Computed properties of Zn5S2Te3 (R3m)

The starting structure is that of ZnTe (F-43m), with 2/5 of the Te replaced by S in one ordered arrangement.

The DFT code relaxed the cell in PBEsol, with the DFT code's soft PAW datasets, plane waves to 420 eV, Gaussian smearing of 0.02 eV. That geometry also served for the hybrid PBE0. A copy was also relaxed with the machine-learned potential PET-OMat-S+D3(BJ).

Computing times, on virtual CPUs of a shared Intel Xeon (Granite Rapids) server
Method | k-points | One run
PBEsol | 7×7×7 | 98 s on 2 CPUs
r2SCAN | 7×7×7 | 2.3 min on 2 CPUs
PBE0 | 4×4×4 | 2.4 min on 4 CPUs
PET-OMat-S+D3(BJ) | n/a | under 1 s on 1 CPU
One run is the wall time to compute the 10-atom cell from scratch, at fixed geometry with those k-points, plus any analysis of its bands, orbitals and charges, which differs between methods.

Spin-orbit coupling is left out of the properties listed below, though the crystal holds Te. The formation energy's elemental references include the S8 molecule.

The crystal is trigonal (R3m). Its primitive cell in JSON:
{"lattice_angstrom": [[2.049, 3.549, 0.0], [-2.049, 3.549, 0.0], [0.0, -2.366, 16.7257]], "species": ["S", "S", "Zn", "Zn", "Zn", "Zn", "Zn", "Te", "Te", "Te"], "fractional": [[0.149, 0.149, 0.447], [0.3515, 0.3515, 0.0546], [0.3055, 0.3055, 0.9164], [0.9003, 0.9003, 0.7008], [0.4948, 0.4948, 0.4843], [0.1029, 0.1029, 0.3088], [0.6973, 0.6973, 0.092], [0.952, 0.952, 0.8561], [0.5471, 0.5471, 0.6412], [0.7496, 0.7496, 0.2488]]}

Method | Band gap (eV) | Formation energy (eV/atom) | Volume per atom (Å³) | Bulk modulus (GPa)
PBEsol | 0.30 | −0.500 | 24.33 | n/a
PBE0 | 1.96 | n/a | n/a | n/a
PET-OMat-S+D3(BJ) | n/a | −0.513 | 24.61 | 55

In PBEsol the gap is direct; the valence edge is mainly Te p. The force field Stillinger-Weber disagrees on the bulk modulus, giving 88 GPa. r2SCAN in a DFT program disagrees on the formation energy, giving −0.660 eV/atom.

At 0 K, PBEsol finds no imaginary vibration at the zone centre.